Relaxed structures: Nb3In

The amount of Au in Nb3In was varied, by putting it in place of one In atom in cells of 64, 32 and 16 atoms. In each cell the atoms and the lattice relaxed.

Nb3In (Pm-3n), relaxed in optB88-vdW (VASP):
{"group": "Pm-3n", "cell": {"a": 5.315}, "sites": [["In", "2a", 0, 0, 0], ["Nb", "6c", 0, 0.5, 0.25]]}

Nb3In (Pm-3n), relaxed in HSEsol (our DFT code):
{"group": "Pm-3n", "cell": {"a": 5.249}, "sites": [["In", "2a", 0, 0, 0], ["Nb", "6c", 0, 0.5, 0.25]]}

Au substituting for In in Nb3In (Pm-3n), 6.25% Au, relaxed in r2SCAN (our DFT code):
{"group": "Pm-3", "cell": {"a": 10.602}, "sites": [["Au", "1a", 0, 0, 0], ["In", "1b", 0.5, 0.5, 0.5], ["In", "3c", 0, 0.5, 0.5], ["In", "3d", 0, 0, 0.5], ["In", "8i", 0.2501, 0.2501, 0.2501], ["Nb", "12j", 0, 0.2479, 0.3725], ["Nb", "12j", 0, 0.2491, 0.1208], ["Nb", "12k", 0.1248, 0.5, 0.2491], ["Nb", "12k", 0.2491, 0.3738, 0.5]]}

Au substituting for In in Nb3In (Pm-3n), 6.25% Au, relaxed in PBEsol (our DFT code):
{"group": "Pm-3", "cell": {"a": 10.509}, "sites": [["Au", "1a", 0, 0, 0], ["In", "1b", 0.5, 0.5, 0.5], ["In", "3c", 0, 0.5, 0.5], ["In", "3d", 0, 0, 0.5], ["In", "8i", 0.2501, 0.2501, 0.2501], ["Nb", "12j", 0, 0.2482, 0.3733], ["Nb", "12j", 0, 0.2483, 0.1214], ["Nb", "12k", 0.125, 0.5, 0.2492], ["Nb", "12k", 0.2493, 0.3739, 0.5]]}

Au substituting for In in Nb3In (Pm-3n), 6.25% Au, relaxed in r2SCAN+SOC (our DFT code):
{"group": "Pm-3", "cell": {"a": 10.599}, "sites": [["Au", "1a", 0, 0, 0], ["In", "1b", 0.5, 0.5, 0.5], ["In", "3c", 0, 0.5, 0.5], ["In", "3d", 0, 0, 0.5], ["In", "8i", 0.2501, 0.2501, 0.2501], ["Nb", "12j", 0, 0.248, 0.3728], ["Nb", "12j", 0, 0.2488, 0.1211], ["Nb", "12k", 0.125, 0.5, 0.2491], ["Nb", "12k", 0.2492, 0.374, 0.5]]}

Au substituting for In in Nb3In (Pm-3n), 6.25% Au, relaxed in HSE06 (our DFT code):
{"group": "Pm-3", "cell": {"a": 10.563}, "sites": [["Au", "1a", 0, 0, 0], ["In", "1b", 0.5, 0.5, 0.5], ["In", "3c", 0, 0.5, 0.5], ["In", "3d", 0, 0, 0.5], ["In", "8i", 0.2502, 0.2502, 0.2502], ["Nb", "12j", 0, 0.2467, 0.3712], ["Nb", "12j", 0, 0.2502, 0.1197], ["Nb", "12k", 0.1241, 0.5, 0.249], ["Nb", "12k", 0.2489, 0.3731, 0.5]]}

Au substituting for In in Nb3In (Pm-3n), 12.5% Au, relaxed in r2SCAN (our DFT code):
{"group": "Im-3", "cell": {"a": 10.589}, "sites": [["Au", "2a", 0, 0, 0], ["In", "6b", 0, 0, 0.5], ["In", "8c", 0.25, 0.25, 0.25], ["Nb", "24g", 0, 0.122, 0.2497], ["Nb", "24g", 0, 0.3727, 0.2493]]}

Au substituting for In in Nb3In (Pm-3n), 12.5% Au, relaxed in PBEsol (our DFT code):
{"group": "Im-3", "cell": {"a": 10.498}, "sites": [["Au", "2a", 0, 0, 0], ["In", "6b", 0, 0, 0.5], ["In", "8c", 0.25, 0.25, 0.25], ["Nb", "24g", 0, 0.1224, 0.2488], ["Nb", "24g", 0, 0.3734, 0.2495]]}

Au substituting for In in Nb3In (Pm-3n), 12.5% Au, relaxed in r2SCAN+SOC (our DFT code):
{"group": "Im-3", "cell": {"a": 10.587}, "sites": [["Au", "2a", 0, 0, 0], ["In", "6b", 0, 0, 0.5], ["In", "8c", 0.25, 0.25, 0.25], ["Nb", "24g", 0, 0.1219, 0.2495], ["Nb", "24g", 0, 0.3727, 0.2492]]}

Au substituting for In in Nb3In (Pm-3n), 12.5% Au, relaxed in HSE06 (our DFT code):
{"group": "Im-3", "cell": {"a": 10.553}, "sites": [["Au", "2a", 0, 0, 0], ["In", "6b", 0, 0, 0.5], ["In", "8c", 0.25, 0.25, 0.25], ["Nb", "24g", 0, 0.1206, 0.2515], ["Nb", "24g", 0, 0.371, 0.2489]]}

Au substituting for In in Nb3In (Pm-3n), 12.5% Au, relaxed in HSEsol (our DFT code):
{"group": "Im-3", "cell": {"a": 10.474}, "sites": [["Au", "2a", 0, 0, 0], ["In", "6b", 0, 0, 0.5], ["In", "8c", 0.25, 0.25, 0.25], ["Nb", "24g", 0, 0.1209, 0.2509], ["Nb", "24g", 0, 0.3715, 0.2492]]}

Au substituting for In in Nb3In (Pm-3n), 25% Au, relaxed in r2SCAN (our DFT code):
{"group": "Fm-3", "cell": {"a": 10.565}, "sites": [["Au", "4a", 0, 0, 0], ["In", "4b", 0, 0, 0.5], ["In", "8c", 0.25, 0.25, 0.25], ["Nb", "48h", 0, 0.1239, 0.2504]]}

Au substituting for In in Nb3In (Pm-3n), 25% Au, relaxed in PBEsol (our DFT code):
{"group": "Fm-3", "cell": {"a": 10.476}, "sites": [["Au", "4a", 0, 0, 0], ["In", "4b", 0, 0, 0.5], ["In", "8c", 0.25, 0.25, 0.25], ["Nb", "48h", 0, 0.1237, 0.2494]]}

Au substituting for In in Nb3In (Pm-3n), 25% Au, relaxed in optB88-vdW (VASP):
{"group": "Fm-3", "cell": {"a": 10.581}, "sites": [["Au", "4a", 0, 0, 0], ["In", "4b", 0, 0, 0.5], ["In", "8c", 0.25, 0.25, 0.25], ["Nb", "48h", 0, 0.124, 0.25]]}

Au substituting for In in Nb3In (Pm-3n), 25% Au, relaxed in OFR2 (VASP):
{"group": "Fm-3", "cell": {"a": 10.496}, "sites": [["Au", "4a", 0, 0, 0], ["In", "4b", 0, 0, 0.5], ["In", "8c", 0.25, 0.25, 0.25], ["Nb", "48h", 0, 0.1239, 0.2499]]}

Au substituting for In in Nb3In (Pm-3n), 25% Au, relaxed in r2SCAN+SOC (our DFT code):
{"group": "Fm-3", "cell": {"a": 10.562}, "sites": [["Au", "4a", 0, 0, 0], ["In", "4b", 0, 0, 0.5], ["In", "8c", 0.25, 0.25, 0.25], ["Nb", "48h", 0, 0.1239, 0.2504]]}

Au substituting for In in Nb3In (Pm-3n), 25% Au, relaxed in HSE06 (our DFT code):
{"group": "Fm-3", "cell": {"a": 10.528}, "sites": [["Au", "4a", 0, 0, 0], ["In", "4b", 0, 0, 0.5], ["In", "8c", 0.25, 0.25, 0.25], ["Nb", "48h", 0, 0.124, 0.2515]]}

Au substituting for In in Nb3In (Pm-3n), 25% Au, relaxed in HSEsol (our DFT code):
{"group": "Fm-3", "cell": {"a": 10.45}, "sites": [["Au", "4a", 0, 0, 0], ["In", "4b", 0, 0, 0.5], ["In", "8c", 0.25, 0.25, 0.25], ["Nb", "48h", 0, 0.1239, 0.2511]]}
